Relaxed structures: CdZn2S3

One point defect at a time was put into CdZn2S3: S vacancy (next to 4 Zn); O interstitial. The perfect cell has 30 atoms. Its lattice was held, and the atoms relaxed.

A neutral S vacancy (next to 4 Zn) in CdZn2S3 (I-4m2), 30-atom cell, relaxed in r2SCAN:
29
Lattice="-3.9025 -7.8049 0 7.8049 -3.9025 0 1.9512 -5.8537 8.4177" pbc="T T T"
Cd 0.044 -7.813 0.008
Cd 3.826 -7.864 0.059
S -1.977 -7.785 1.562
S 5.854 -7.807 1.604
S 2 -3.947 1.561
S 1.93 -11.603 1.682
S 1.903 -7.896 1.727
Zn -2.362 -9.776 2.587
Zn 5.83 -9.746 2.948
Zn 1.947 -5.887 2.939
Zn 5.795 -5.821 2.873
Zn 1.618 -9.762 3.337
S 3.869 -13.68 4.216
S -0.005 -5.991 4.232
S 3.907 -5.728 4.238
S 3.88 -9.722 4.257
Zn 0.173 -11.312 5.306
Zn 0.156 -8.204 5.342
Zn 3.994 -11.68 5.546
Zn 7.868 -7.89 5.499
Zn 3.944 -7.731 5.538
S -1.834 -11.633 6.706
S 5.985 -11.822 6.766
S 2.007 -11.708 6.804
S 1.973 -7.78 6.83
S 5.917 -7.814 6.819
Cd 5.782 -17.451 8.366
Cd 1.949 -9.763 8.395
Cd 5.955 -9.828 8.352

A neutral S vacancy (next to 4 Zn) in CdZn2S3 (I-4m2), 30-atom cell, relaxed in PBEsol:
29
Lattice="-3.8765 -7.7531 0 7.7531 -3.8765 0 1.9383 -5.8148 8.3488" pbc="T T T"
Cd 0.046 -7.757 0.005
Cd 3.801 -7.814 0.058
S -1.962 -7.729 1.542
S 1.993 -3.927 1.542
S 5.815 -7.754 1.587
S 1.917 -11.519 1.669
S 1.89 -7.847 1.711
Zn -2.332 -9.712 2.571
Zn 5.758 -5.782 2.848
Zn 5.79 -9.681 2.921
Zn 1.931 -5.847 2.915
Zn 1.608 -9.696 3.301
S 3.841 -13.591 4.187
S 3.849 -9.654 4.221
S -0.008 -5.963 4.203
S 3.88 -5.68 4.208
Zn 0.167 -11.224 5.262
Zn 0.151 -8.172 5.291
Zn 3.966 -11.602 5.506
Zn 7.814 -7.843 5.457
Zn 3.913 -7.675 5.497
S 5.949 -11.747 6.714
S -1.82 -11.556 6.653
S 1.989 -11.626 6.751
S 5.875 -7.762 6.767
S 1.952 -7.728 6.774
Cd 5.744 -17.337 8.299
Cd 5.921 -9.765 8.281
Cd 1.941 -9.693 8.329

A neutral O interstitial in CdZn2S3 (I-4m2), 30-atom cell, relaxed in r2SCAN:
31
Lattice="-3.9025 -7.8049 0 7.8049 -3.9025 0 1.9512 -5.8537 8.4177" pbc="T T T"
Cd 3.836 -7.902 0.046
Cd -0.037 -3.929 0.022
Cd 0.019 -7.84 0.074
S 5.857 -4.403 1.238
O 2.28 -10.631 1.508
S 5.817 -7.867 1.604
S -1.981 -7.817 1.617
S 1.93 -3.851 1.605
S 1.941 -7.621 1.657
Zn 5.83 -9.785 2.92
Zn -1.976 -9.742 2.918
Zn 1.964 -9.509 3.021
Zn 5.835 -5.958 2.963
Zn 1.943 -5.735 2.967
S 3.878 -13.703 4.227
S -0.008 -9.782 4.199
S -0.027 -5.861 4.239
S 3.924 -9.773 4.261
S 3.902 -5.855 4.258
Zn 3.852 -11.75 5.519
Zn 0.017 -11.702 5.545
Zn -0.027 -7.832 5.511
Zn 3.95 -7.827 5.535
Zn 7.784 -7.835 5.56
S 1.964 -7.925 6.736
S 5.855 -15.645 6.811
S 5.811 -11.85 6.764
S 1.94 -11.751 6.859
S 5.859 -7.829 6.886
Cd 5.706 -9.897 8.311
Cd 2.115 -5.961 8.268

A neutral O interstitial in CdZn2S3 (I-4m2), 30-atom cell, relaxed in PBEsol:
31
Lattice="-3.8765 -7.7531 0 7.7531 -3.8765 0 1.9383 -5.8148 8.3488" pbc="T T T"
Cd -0.03 -3.913 0.021
Cd 3.808 -7.859 0.052
Cd 0.023 -7.792 0.077
S 5.83 -4.351 1.21
O 2.248 -10.527 1.49
S -1.967 -7.762 1.596
S 5.782 -7.803 1.581
S 1.928 -7.567 1.647
S 1.92 -3.822 1.587
Zn -1.964 -9.672 2.892
Zn 5.791 -9.712 2.887
Zn 5.797 -5.902 2.926
Zn 1.931 -5.69 2.943
Zn 1.942 -9.434 3.018
S 3.851 -13.614 4.192
S -0.02 -9.717 4.177
S 3.902 -9.709 4.226
S -0.029 -5.82 4.203
S 3.879 -5.812 4.222
Zn 3.825 -11.673 5.475
Zn 0.011 -11.626 5.512
Zn -0.033 -7.776 5.469
Zn 3.936 -7.772 5.489
Zn 7.732 -7.783 5.521
S 5.769 -11.785 6.715
S 1.954 -7.895 6.669
S 5.813 -15.554 6.77
S 1.927 -11.681 6.808
S 5.821 -7.782 6.84
Cd 5.667 -9.845 8.241
Cd 2.115 -5.955 8.185
